Crystal record: CoCu3Pt4 (P4/mmm)

CoCu3Pt4 was derived from CoCu3Al4 (P4/mmm) by replacing Al by Pt.

Method
We optimised the atoms and lattice with plane-wave r2SCAN in VASP, keeping the symmetry. We then ran N12 (VASP) on the result. For comparison we relaxed it with PBEsol (VASP) and the machine-learned potential MACE-MPA-0.

Computing times, on virtual CPUs of a shared Intel Xeon server
Method | k-points | One run
r2SCAN (VASP) | 13×13×3 | not given
r2SCAN (GPAW) | 13×13×3 | 10 min on 8 CPUs
PBEsol (VASP) | 13×13×3 | not given
N12 (VASP) | 13×13×3 | not given
MACE-MPA-0 | n/a | under 1 s on 1 CPU
PBEsol+DMFT (w2dynamics) | 12×12×2 | not given
One run is the wall time to compute the 8-atom cell from scratch, at fixed geometry with those k-points, plus any analysis of its bands, orbitals and charges, which differs between methods. DMFT's k-points and times are for primitive cells, which can have fewer atoms, and one run covers its bands and all the iterations of its loop.

The cell's proportions changed by 24% as it relaxed. r2SCAN tends to overstate a metal's moments. N12 is a nonseparable gradient functional of the Minnesota family, fitted to molecules and solids. The density of states is a broadened average over interpolated bands, and can be 20% or more from the value at the Fermi level itself. Bulk CoCu3Pt4 was computed with parallel spins. At its relaxed geometry under PBEsol, one antiparallel start ends about 185 meV per magnetic atom higher, and no other order was tried.

Structure
The crystal is tetragonal, P4/mmm (No. 123), with a = 2.740 Å, c = 14.373 Å. Its sites are Pt 2h (1/2, 1/2, 0.1238), 2h (1/2, 1/2, 0.3752); Co 1a (0, 0, 0); Cu 1b (0, 0, 1/2), 2g (0, 0, 0.2510).

Properties
Property | r2SCAN | PBEsol | MACE-MPA-0 | N12
Formation energy (eV/atom) | −0.168 | −0.118 | −0.138 | n/a
Spin moment per atom (μB) | 0.35 | 0.33 | n/a | 0.31
Volume per atom (Å³) | 13.49 | 13.18 | 13.77 | n/a
Bulk modulus (GPa) | n/a | n/a | 191 | n/a
Density of states at E_F (states/eV per atom) | 0.70 | 0.86 | n/a | 0.83

It has no band gap in r2SCAN, and the states at the Fermi level are mainly Pt d, Cu d and Co d. Dynamical mean-field theory (PBEsol+DMFT in w2dynamics; U = 7.3 eV and J = 0.88 eV on Co d) describes the paramagnet at 600 K. Such results depend on U and J. The paramagnet is a metal whose quasiparticles are damped, so its mass enhancement is rough. It has a mass enhancement of 2.2 and unscreened d moments of up to 1.6 μB.

Stability
At 0 K, MACE-MPA-0 finds no imaginary vibration at the zone centre.